Relaxed structures: Pd2GeSi

In Pd2GeSi, one Pd atom in 16 (10-fold site) was replaced by Ag or Pt. All runs used one cell of 32 atoms, in which the atoms and the lattice relaxed.

Pd2GeSi (P4mm), relaxed in r2SCAN:
{"group": "P4mm", "cell": {"a": 3.438, "c": 5.062}, "sites": [["Ge", "1a", 0, 0, 0.1602], ["Pd", "1a", 0, 0, 0.6674], ["Pd", "1b", 0.5, 0.5, 0.3386], ["Si", "1b", 0.5, 0.5, 0.8339]]}

Pd2GeSi (P4mm), relaxed in r2SCAN+D3(BJ):
{"group": "P4mm", "cell": {"a": 3.413, "c": 5.043}, "sites": [["Ge", "1a", 0, 0, 0.1591], ["Pd", "1a", 0, 0, 0.6666], ["Pd", "1b", 0.5, 0.5, 0.3392], ["Si", "1b", 0.5, 0.5, 0.8351]]}

Pd2GeSi (P4mm), relaxed in HSE06:
{"group": "P4mm", "cell": {"a": 3.418, "c": 5.068}, "sites": [["Ge", "1a", 0, 0, 0.1587], ["Pd", "1a", 0, 0, 0.6659], ["Pd", "1b", 0.5, 0.5, 0.3404], ["Si", "1b", 0.5, 0.5, 0.8349]]}

Ag substituting for Pd (10-fold site) in Pd2GeSi (P4mm), 1 in 16, relaxed in r2SCAN:
{"group": "I4mm", "cell": {"a": 9.756, "c": 10.153}, "sites": [["Ag", "2a", 0, 0, 0.1756], ["Ge", "8d", 0, 0.2495, 0.5803], ["Ge", "8d", 0, 0.2579, 0.0776], ["Pd", "2a", 0, 0, 0.6714], ["Pd", "4b", 0, 0.5, 0.1712], ["Pd", "8c", 0.2491, 0.2491, 0.1681], ["Pd", "8d", 0, 0.2492, 0.3339], ["Pd", "8d", 0, 0.2498, 0.8329], ["Si", "2a", 0, 0, 0.4265], ["Si", "2a", 0, 0, 0.9148], ["Si", "4b", 0, 0.5, 0.4174], ["Si", "8c", 0.2497, 0.2497, 0.4158]]}

Ag substituting for Pd (10-fold site) in Pd2GeSi (P4mm), 1 in 16, relaxed in PBEsol:
{"group": "I4mm", "cell": {"a": 9.653, "c": 10.164}, "sites": [["Ag", "2a", 0, 0, 0.1762], ["Ge", "8d", 0, 0.2498, 0.5799], ["Ge", "8d", 0, 0.2571, 0.0772], ["Pd", "2a", 0, 0, 0.6722], ["Pd", "4b", 0, 0.5, 0.1722], ["Pd", "8c", 0.2492, 0.2492, 0.1695], ["Pd", "8d", 0, 0.2491, 0.3329], ["Pd", "8d", 0, 0.2498, 0.8321], ["Si", "2a", 0, 0, 0.4264], ["Si", "2a", 0, 0, 0.9152], ["Si", "4b", 0, 0.5, 0.4171], ["Si", "8c", 0.2497, 0.2497, 0.4162]]}

Ag substituting for Pd (10-fold site) in Pd2GeSi (P4mm), 1 in 16, relaxed in r2SCAN+D3(BJ):
{"group": "I4mm", "cell": {"a": 9.683, "c": 10.113}, "sites": [["Ag", "2a", 0, 0, 0.1759], ["Ge", "8d", 0, 0.2496, 0.5798], ["Ge", "8d", 0, 0.2575, 0.0771], ["Pd", "2a", 0, 0, 0.6718], ["Pd", "4b", 0, 0.5, 0.1715], ["Pd", "8c", 0.2491, 0.2491, 0.1684], ["Pd", "8d", 0, 0.2491, 0.3334], ["Pd", "8d", 0, 0.2499, 0.8325], ["Si", "2a", 0, 0, 0.4269], ["Si", "2a", 0, 0, 0.9157], ["Si", "4b", 0, 0.5, 0.418], ["Si", "8c", 0.2497, 0.2497, 0.4165]]}

Ag substituting for Pd (10-fold site) in Pd2GeSi (P4mm), 1 in 16, relaxed in HSE06:
{"group": "I4mm", "cell": {"a": 9.696, "c": 10.18}, "sites": [["Ag", "2a", 0, 0, 0.1769], ["Ge", "8d", 0, 0.2498, 0.5798], ["Ge", "8d", 0, 0.258, 0.0765], ["Pd", "2a", 0, 0, 0.6723], ["Pd", "4b", 0, 0.5, 0.1721], ["Pd", "8c", 0.2491, 0.2491, 0.1689], ["Pd", "8d", 0, 0.2492, 0.3334], ["Pd", "8d", 0, 0.25, 0.8322], ["Si", "2a", 0, 0, 0.4277], ["Si", "2a", 0, 0, 0.9152], ["Si", "4b", 0, 0.5, 0.4176], ["Si", "8c", 0.2496, 0.2496, 0.4163]]}

Pt substituting for Pd (10-fold site) in Pd2GeSi (P4mm), 1 in 16, relaxed in r2SCAN:
{"group": "I4mm", "cell": {"a": 9.741, "c": 10.108}, "sites": [["Ge", "8d", 0, 0.25, 0.5798], ["Ge", "8d", 0, 0.2503, 0.0809], ["Pd", "2a", 0, 0, 0.6681], ["Pd", "4b", 0, 0.5, 0.1697], ["Pd", "8c", 0.2485, 0.2485, 0.6698], ["Pd", "8d", 0, 0.2489, 0.8343], ["Pd", "8d", 0, 0.2512, 0.3335], ["Pt", "2a", 0, 0, 0.1656], ["Si", "2a", 0, 0, 0.4135], ["Si", "2a", 0, 0, 0.9159], ["Si", "4b", 0, 0.5, 0.4167], ["Si", "8c", 0.2495, 0.2495, 0.9178]]}

Pt substituting for Pd (10-fold site) in Pd2GeSi (P4mm), 1 in 16, relaxed in PBEsol:
{"group": "I4mm", "cell": {"a": 9.646, "c": 10.112}, "sites": [["Ge", "8d", 0, 0.2499, 0.5794], ["Ge", "8d", 0, 0.2508, 0.0803], ["Pd", "2a", 0, 0, 0.6697], ["Pd", "4b", 0, 0.5, 0.1708], ["Pd", "8c", 0.2487, 0.2487, 0.6707], ["Pd", "8d", 0, 0.2491, 0.8334], ["Pd", "8d", 0, 0.251, 0.3327], ["Pt", "2a", 0, 0, 0.1669], ["Si", "2a", 0, 0, 0.4145], ["Si", "2a", 0, 0, 0.9163], ["Si", "4b", 0, 0.5, 0.417], ["Si", "8c", 0.2496, 0.2496, 0.9178]]}

Pt substituting for Pd (10-fold site) in Pd2GeSi (P4mm), 1 in 16, relaxed in r2SCAN+D3(BJ):
{"group": "I4mm", "cell": {"a": 9.67, "c": 10.07}, "sites": [["Ge", "8d", 0, 0.25, 0.5793], ["Ge", "8d", 0, 0.2505, 0.0803], ["Pd", "2a", 0, 0, 0.6684], ["Pd", "4b", 0, 0.5, 0.17], ["Pd", "8c", 0.2485, 0.2485, 0.6701], ["Pd", "8d", 0, 0.249, 0.8339], ["Pd", "8d", 0, 0.2512, 0.3332], ["Pt", "2a", 0, 0, 0.1659], ["Si", "2a", 0, 0, 0.4143], ["Si", "2a", 0, 0, 0.9163], ["Si", "4b", 0, 0.5, 0.4173], ["Si", "8c", 0.2495, 0.2495, 0.9183]]}

Pt substituting for Pd (10-fold site) in Pd2GeSi (P4mm), 1 in 16, relaxed in HSE06:
{"group": "I4mm", "cell": {"a": 9.682, "c": 10.122}, "sites": [["Ge", "8d", 0, 0.25, 0.579], ["Ge", "8d", 0, 0.2504, 0.0802], ["Pd", "2a", 0, 0, 0.6693], ["Pd", "4b", 0, 0.5, 0.1705], ["Pd", "8c", 0.2485, 0.2485, 0.6707], ["Pd", "8d", 0, 0.2489, 0.8336], ["Pd", "8d", 0, 0.2511, 0.3327], ["Pt", "2a", 0, 0, 0.1668], ["Si", "2a", 0, 0, 0.4143], ["Si", "2a", 0, 0, 0.9168], ["Si", "4b", 0, 0.5, 0.4171], ["Si", "8c", 0.2494, 0.2494, 0.9182]]}
